In2GaAlSb3As (Cm)

In2GaAlSb3As was built from In2GaAlSb4 (Cm; itself made from InGaSb2 by substitution) by replacing 25% of the Sb by As in an ordered pattern.

Structure relaxed by PBEsol in the program Quantum ESPRESSO. Also run on that structure: the hybrid HSE03 (VASP) and r2SCAN (GPAW). Relaxed separately: the machine-learned potential PET-OMAD-S.

Computing times, on virtual CPUs of a shared server
Method | k-points | One run
PBEsol (Quantum ESPRESSO) | 6×6×3 | 11 min on 8 CPUs
r2SCAN (GPAW) | 6×6×3 | not given
HSE03 (VASP) | 3×3×2 | not given
PET-OMAD-S | n/a | under 1 s on 1 CPU
One run is the wall time to compute the 8-atom cell from scratch, at fixed geometry with those k-points, plus any analysis of its bands, orbitals and charges, which differs between methods.

The crystal is monoclinic (Cm). Its primitive cell in JSON:
{"lattice_angstrom": [[7.2741, -2.1988, -0.0022], [7.2741, 2.1988, -0.0022], [-1.3325, 0.0, 7.493]], "species": ["Al", "Ga", "In", "In", "As", "Sb", "Sb", "Sb"], "fractional": [[0.5034, 0.5034, 0.5013], [0.9909, 0.9909, 0.9984], [0.2545, 0.2545, 0.7646], [0.751, 0.751, 0.2354], [0.8189, 0.8189, 0.9379], [0.0579, 0.0579, 0.6928], [0.319, 0.319, 0.44], [0.5544, 0.5544, 0.1797]]}

Al has 4 Sb at 2.64 to 2.68 Å; Ga has 1 As at 2.46 and 3 Sb at 2.67 to 2.68 Å.

Property | Method and value
Band gap (eV) | PBEsol gives 0.04, HSE03 gives 0.73, r2SCAN gives 0.56
Formation energy (eV/atom) | PBEsol gives −0.121, PET-OMAD-S gives −0.122
Volume per atom (Å³) | PBEsol gives 29.96, PET-OMAD-S gives 30.02
Bulk modulus (GPa) | PET-OMAD-S gives 49

The PBEsol gap is so narrow that the bands may be crossed or inverted.

At 0 K, PET-OMAD-S finds no imaginary vibration in a supercell of 64 atoms. Its PBEsol energy of mixing from In2GaAlSb4 and In2GaAlAs4 in the Cm structure is +3 meV/atom.